Relaxed structures: PdAl2

Hydrostatic pressure was applied to PdAl2. The atoms and the lattice relaxed at each pressure.

PdAl2 (Fm-3m), relaxed in MS-B86bl (VASP):
{"group": "Fm-3m", "cell": {"a": 5.919}, "sites": [["Al", "8c", 0.25, 0.25, 0.25], ["Pd", "4a", 0, 0, 0]]}

PdAl2 (Fm-3m), relaxed in r2SCAN+D3(BJ)-ATM (our DFT code):
{"group": "Fm-3m", "cell": {"a": 5.883}, "sites": [["Al", "8c", 0.25, 0.25, 0.25], ["Pd", "4a", 0, 0, 0]]}

PdAl2 (Fm-3m), relaxed in HISS+SOC (our DFT code):
{"group": "Fm-3m", "cell": {"a": 5.894}, "sites": [["Al", "8c", 0.25, 0.25, 0.25], ["Pd", "4a", 0, 0, 0]]}

PdAl2 (Fm-3m), at 4 GPa, relaxed in r2SCAN (our DFT code):
{"group": "Fm-3m", "cell": {"a": 5.842}, "sites": [["Al", "8c", 0.25, 0.25, 0.25], ["Pd", "4a", 0, 0, 0]]}

PdAl2 (Fm-3m), at 4 GPa, relaxed in PBEsol (our DFT code):
{"group": "Fm-3m", "cell": {"a": 5.827}, "sites": [["Al", "8c", 0.25, 0.25, 0.25], ["Pd", "4a", 0, 0, 0]]}

PdAl2 (Fm-3m), at 4 GPa, relaxed in LDA (VASP):
{"group": "Fm-3m", "cell": {"a": 5.792}, "sites": [["Al", "8c", 0.25, 0.25, 0.25], ["Pd", "4a", 0, 0, 0]]}

PdAl2 (Fm-3m), at 4 GPa, relaxed in MS-B86bl (VASP):
{"group": "Fm-3m", "cell": {"a": 5.856}, "sites": [["Al", "8c", 0.25, 0.25, 0.25], ["Pd", "4a", 0, 0, 0]]}

PdAl2 (Fm-3m), at 4 GPa, relaxed in r2SCAN+D3(BJ)-ATM (our DFT code):
{"group": "Fm-3m", "cell": {"a": 5.824}, "sites": [["Al", "8c", 0.25, 0.25, 0.25], ["Pd", "4a", 0, 0, 0]]}

PdAl2 (Fm-3m), at 4 GPa, relaxed in HSE06 (our DFT code):
{"group": "Fm-3m", "cell": {"a": 5.84}, "sites": [["Al", "8c", 0.25, 0.25, 0.25], ["Pd", "4a", 0, 0, 0]]}

PdAl2 (Fm-3m), at 4 GPa, relaxed in HISS+SOC (our DFT code):
{"group": "Fm-3m", "cell": {"a": 5.833}, "sites": [["Al", "8c", 0.25, 0.25, 0.25], ["Pd", "4a", 0, 0, 0]]}

PdAl2 (Fm-3m), at 8 GPa, relaxed in r2SCAN (our DFT code):
{"group": "Fm-3m", "cell": {"a": 5.788}, "sites": [["Al", "8c", 0.25, 0.25, 0.25], ["Pd", "4a", 0, 0, 0]]}

PdAl2 (Fm-3m), at 8 GPa, relaxed in PBEsol (our DFT code):
{"group": "Fm-3m", "cell": {"a": 5.774}, "sites": [["Al", "8c", 0.25, 0.25, 0.25], ["Pd", "4a", 0, 0, 0]]}

PdAl2 (Fm-3m), at 8 GPa, relaxed in LDA (VASP):
{"group": "Fm-3m", "cell": {"a": 5.741}, "sites": [["Al", "8c", 0.25, 0.25, 0.25], ["Pd", "4a", 0, 0, 0]]}

PdAl2 (Fm-3m), at 8 GPa, relaxed in MS-B86bl (VASP):
{"group": "Fm-3m", "cell": {"a": 5.802}, "sites": [["Al", "8c", 0.25, 0.25, 0.25], ["Pd", "4a", 0, 0, 0]]}

PdAl2 (Fm-3m), at 8 GPa, relaxed in r2SCAN+D3(BJ)-ATM (our DFT code):
{"group": "Fm-3m", "cell": {"a": 5.772}, "sites": [["Al", "8c", 0.25, 0.25, 0.25], ["Pd", "4a", 0, 0, 0]]}

PdAl2 (Fm-3m), at 8 GPa, relaxed in HSE06 (our DFT code):
{"group": "Fm-3m", "cell": {"a": 5.786}, "sites": [["Al", "8c", 0.25, 0.25, 0.25], ["Pd", "4a", 0, 0, 0]]}

PdAl2 (Fm-3m), at 8 GPa, relaxed in HISS+SOC (our DFT code):
{"group": "Fm-3m", "cell": {"a": 5.78}, "sites": [["Al", "8c", 0.25, 0.25, 0.25], ["Pd", "4a", 0, 0, 0]]}

PdAl2 (Fm-3m), at 16 GPa, relaxed in r2SCAN (our DFT code):
{"group": "Fm-3m", "cell": {"a": 5.698}, "sites": [["Al", "8c", 0.25, 0.25, 0.25], ["Pd", "4a", 0, 0, 0]]}

PdAl2 (Fm-3m), at 16 GPa, relaxed in PBEsol (our DFT code):
{"group": "Fm-3m", "cell": {"a": 5.683}, "sites": [["Al", "8c", 0.25, 0.25, 0.25], ["Pd", "4a", 0, 0, 0]]}

PdAl2 (Fm-3m), at 16 GPa, relaxed in LDA (VASP):
{"group": "Fm-3m", "cell": {"a": 5.655}, "sites": [["Al", "8c", 0.25, 0.25, 0.25], ["Pd", "4a", 0, 0, 0]]}

PdAl2 (Fm-3m), at 16 GPa, relaxed in MS-B86bl (VASP):
{"group": "Fm-3m", "cell": {"a": 5.71}, "sites": [["Al", "8c", 0.25, 0.25, 0.25], ["Pd", "4a", 0, 0, 0]]}

PdAl2 (Fm-3m), at 16 GPa, relaxed in r2SCAN+D3(BJ)-ATM (our DFT code):
{"group": "Fm-3m", "cell": {"a": 5.684}, "sites": [["Al", "8c", 0.25, 0.25, 0.25], ["Pd", "4a", 0, 0, 0]]}

PdAl2 (Fm-3m), at 16 GPa, relaxed in HSE06 (our DFT code):
{"group": "Fm-3m", "cell": {"a": 5.695}, "sites": [["Al", "8c", 0.25, 0.25, 0.25], ["Pd", "4a", 0, 0, 0]]}

PdAl2 (Fm-3m), at 16 GPa, relaxed in HISS+SOC (our DFT code):
{"group": "Fm-3m", "cell": {"a": 5.69}, "sites": [["Al", "8c", 0.25, 0.25, 0.25], ["Pd", "4a", 0, 0, 0]]}
